Relaxed structures: CaCuSn

One point defect at a time was put into CaCuSn: Sn-on-Ca antisite; Sn vacancy; Ca interstitial. The perfect cell has 24 atoms. Its lattice was held, and the atoms relaxed.

CaCuSn (Pnma), relaxed in r2SCAN:
{"group": "Pnma", "cell": {"a": 7.389, "b": 4.56, "c": 7.843}, "sites": [["Ca", "4c", 0.0078, 0.25, 0.2016], ["Cu", "4c", 0.1885, 0.75, 0.4159], ["Sn", "4c", 0.192, 0.25, 0.5884]]}

CaCuSn (Pnma), relaxed in PBEsol:
{"group": "Pnma", "cell": {"a": 7.284, "b": 4.523, "c": 7.779}, "sites": [["Ca", "4c", 0.0081, 0.25, 0.2004], ["Cu", "4c", 0.1913, 0.75, 0.4144], ["Sn", "4c", 0.19, 0.25, 0.5878]]}

A neutral Sn-on-Ca antisite in CaCuSn (Pnma), 24-atom cell, relaxed in r2SCAN:
24
Lattice="-7.3887 4.5597 0 7.3887 4.5597 0 0 -4.5597 -7.8426" pbc="T T T"
Cu -5.062 1.14 -7.172
Sn -2.281 1.14 -7.187
Cu 2.306 1.14 -7.124
Sn 5.113 1.14 -7.094
Ca -0.061 -1.119 -6.274
Ca -0.061 3.398 -6.274
Ca -3.758 3.391 -5.481
Ca 3.63 3.449 -5.481
Sn -5.971 1.14 -4.602
Cu -1.439 1.14 -4.585
Sn 1.408 1.14 -4.6
Cu 5.97 1.14 -4.572
Cu 1.358 3.385 -3.255
Cu -6.03 3.455 -3.255
Sn -1.389 3.449 -3.235
Sn 5.999 3.391 -3.235
Sn -3.508 1.14 -2.451
Ca 3.741 1.14 -2.326
Ca 0.044 1.14 -1.557
Ca 0.093 5.7 -1.561
Sn -5.106 3.39 -0.708
Cu -2.334 3.357 -0.687
Sn 2.282 3.45 -0.708
Cu 5.055 3.482 -0.687

A neutral Sn-on-Ca antisite in CaCuSn (Pnma), 24-atom cell, relaxed in PBEsol:
24
Lattice="-7.2844 4.5231 0 7.2844 4.5231 0 0 -4.5231 -7.7788" pbc="T T T"
Cu -5.016 1.131 -7.106
Sn -2.265 1.131 -7.126
Sn 5.012 1.131 -7.059
Cu 2.243 1.131 -7.05
Ca -0.066 -1.108 -6.236
Ca -0.066 3.37 -6.236
Ca -3.706 3.368 -5.426
Ca 3.579 3.417 -5.426
Sn -5.922 1.131 -4.577
Cu 5.861 1.131 -4.554
Cu -1.444 1.131 -4.547
Sn 1.364 1.131 -4.55
Cu -5.901 3.414 -3.214
Sn -1.348 3.426 -3.212
Cu 1.383 3.371 -3.214
Sn 5.937 3.359 -3.212
Sn -3.5 1.131 -2.455
Ca 3.692 1.131 -2.316
Ca 0.042 1.131 -1.537
Ca 0.098 5.654 -1.536
Cu -2.261 3.346 -0.688
Sn -5.011 3.362 -0.69
Sn 2.273 3.423 -0.69
Cu 5.023 3.438 -0.688

A neutral Sn vacancy in CaCuSn (Pnma), 24-atom cell, relaxed in r2SCAN:
23
Lattice="-7.3887 4.5597 0 7.3887 4.5597 0 0 -4.5597 -7.8426" pbc="T T T"
Cu -5.369 1.14 -7.187
Cu 2.294 1.14 -7.186
Sn 5.146 1.14 -7.075
Ca -0.054 -1.089 -6.24
Ca -0.054 3.368 -6.24
Ca -3.695 3.284 -5.613
Ca 3.693 3.556 -5.613
Sn -5.968 1.14 -4.617
Sn 1.529 1.14 -4.629
Cu 6.006 1.14 -4.569
Cu -1.215 1.14 -4.378
Cu -5.976 3.43 -3.27
Cu 1.413 3.41 -3.27
Sn 5.959 3.384 -3.219
Sn -1.43 3.455 -3.219
Ca -3.678 1.14 -2.366
Ca 3.77 1.14 -2.268
Ca 0.05 1.14 -1.576
Ca 0.081 5.7 -1.575
Cu -2.378 3.255 -0.74
Sn -5.118 3.433 -0.683
Sn 2.271 3.406 -0.683
Cu 5.01 3.584 -0.74

A neutral Sn vacancy in CaCuSn (Pnma), 24-atom cell, relaxed in PBEsol:
23
Lattice="-7.2844 4.5231 0 7.2844 4.5231 0 0 -4.5231 -7.7788" pbc="T T T"
Cu -5.307 1.131 -7.122
Cu 2.255 1.131 -7.12
Sn 5.057 1.131 -7.029
Ca -0.059 -1.071 -6.203
Ca -0.059 3.333 -6.203
Ca -3.637 -0.971 -5.567
Ca -3.637 3.233 -5.567
Sn -5.919 1.131 -4.567
Sn 1.515 1.131 -4.586
Cu 5.884 1.131 -4.546
Cu -1.225 1.131 -4.371
Cu -5.873 3.401 -3.233
Sn -1.393 3.433 -3.2
Cu 1.411 3.384 -3.233
Sn 5.891 3.352 -3.2
Ca -3.622 1.131 -2.349
Ca 3.721 1.131 -2.246
Ca 0.048 1.131 -1.565
Ca 0.063 5.654 -1.531
Cu -2.319 3.254 -0.731
Sn -5.039 3.403 -0.675
Sn 2.245 3.382 -0.675
Cu 4.966 3.531 -0.731

A neutral Ca interstitial in CaCuSn (Pnma), 24-atom cell, relaxed in r2SCAN:
25
Lattice="-7.3887 4.5597 0 7.3887 4.5597 0 0 -4.5597 -7.8426" pbc="T T T"
Cu 2.133 1.129 -7.173
Cu -5.256 1.151 -7.173
Sn -2.241 1.143 -7.122
Sn 5.147 1.137 -7.122
Ca -0.134 -1.14 -6.27
Ca -0.161 3.42 -6.127
Ca 3.427 3.42 -5.885
Ca 3.572 -1.14 -5.823
Sn -5.932 1.126 -4.575
Sn 1.457 1.154 -4.575
Cu -1.434 1.064 -4.515
Cu 5.954 1.216 -4.515
Sn -2.024 3.42 -3.359
Sn 4.798 3.42 -3.375
Cu -4.709 3.42 -3.319
Cu 2.079 3.42 -3.293
Ca 0.134 -1.14 -3.042
Ca 3.616 1.087 -2.055
Ca -3.773 1.193 -2.055
Ca -0.119 1.551 -1.655
Ca -0.119 5.289 -1.655
Sn -5.432 3.42 -0.664
Sn 2.174 3.42 -0.661
Cu 5.15 3.42 -0.704
Cu -2.329 3.42 -0.633

A neutral Ca interstitial in CaCuSn (Pnma), 24-atom cell, relaxed in PBEsol:
25
Lattice="-7.2844 4.5231 0 7.2844 4.5231 0 0 -4.5231 -7.7788" pbc="T T T"
Cu -5.187 1.142 -7.113
Sn -2.214 1.135 -7.059
Cu 2.098 1.119 -7.113
Sn 5.07 1.127 -7.059
Ca -0.124 -1.131 -6.223
Ca -0.151 3.392 -6.086
Ca 3.53 -1.131 -5.772
Ca 3.372 3.392 -5.847
Cu -1.424 1.049 -4.478
Sn -5.847 1.123 -4.534
Sn 1.437 1.138 -4.534
Cu 5.86 1.212 -4.478
Sn 4.693 3.392 -3.357
Cu -4.651 3.392 -3.297
Sn -1.966 3.392 -3.335
Cu 2.005 3.392 -3.268
Ca 0.106 -1.131 -3.007
Ca 3.578 1.071 -2.041
Ca -3.706 1.191 -2.041
Ca -0.103 1.535 -1.624
Ca -0.103 5.25 -1.624
Sn -5.343 3.392 -0.667
Sn 2.181 3.392 -0.658
Cu 5.089 3.392 -0.707
Cu -2.304 3.392 -0.633
